Ba2CaB2Se4S2 (P-1)

Ba2CaB2Se4S2 was built from Ba2CaB2S6 (C2/m) by replacing 66.7% of the S by Se in an ordered pattern.

Method
Our DFT code relaxed the cell in HSE06, with our DFT code's soft PAW datasets, plane waves to 420 eV, Gaussian smearing of 0.02 eV, and energies, forces and stresses corrected to twice the k-points along each axis by r2SCAN's change. A copy was also relaxed with r2SCAN (our DFT code) and the machine-learned potential SevenNet-l3i5+D3(BJ).

Computing times, on virtual CPUs of a shared Intel Xeon server
Method | k-points | One run
HSE06 (our DFT code) | 3×3×2 | 3.2 min on 1 CPU
r2SCAN (our DFT code) | 5×5×4 | 5.2 min on 2 CPUs
r2SCAN+rVV10 (VASP) | 5×5×4 | not given
TASK (GPAW) | 5×5×4 | not given
HISS (our DFT code) | 3×3×2 | 4.1 min on 1 CPU
SevenNet-l3i5+D3(BJ) | n/a | 2.9 s on 1 CPU
One run is the wall time to compute the 11-atom cell from scratch, at fixed geometry with those k-points, plus any analysis of its bands, orbitals and charges, which differs between methods. Semilocal runs correct the energies, forces and stresses of HSE06 (our DFT code) and HISS (our DFT code) for a coarse k-mesh, and a single run's time leaves them out.

The formation energy's elemental references include the S8 molecule. The HSE06 k-mesh is coarse, which can put its gap about 0.05 eV off.

Structure
The crystal is triclinic (P-1). Its primitive cell in POSCAR format:
Ba2CaB2Se4S2
1.0
5.9885 -3.4097 0.0761
5.943 3.3297 0.0259
-3.9981 -0.0265 7.2317
B Se S Ca Ba
2 4 2 1 2
Direct
0.4449 0.4747 0.2511
0.5551 0.5253 0.7489
0.2685 0.2833 0.1537
0.7315 0.7167 0.8463
0.7868 0.3148 0.308
0.2132 0.6852 0.692
0.6955 0.2065 0.7065
0.3045 0.7935 0.2935
0 0 0
0.2181 0.1948 0.7039
0.7819 0.8052 0.2961

Properties
Property | HSE06 | r2SCAN | SevenNet-l3i5+D3(BJ)
Band gap (eV) | 2.76 | 2.24 | n/a
Formation energy (eV/atom) | −1.374 | −1.459 | −1.312
Volume per atom (Å³) | 26.55 | 26.46 | 25.80
Bulk modulus (GPa) | n/a | n/a | 35
Harmonic-mean hole mass (m_e) | n/a | 0.66 | n/a
Shear modulus (GPa) | n/a | n/a | 14

In HSE06 the gap is nearly direct.

Stability
At 0 K, HSE06 finds no imaginary vibration at the zone centre.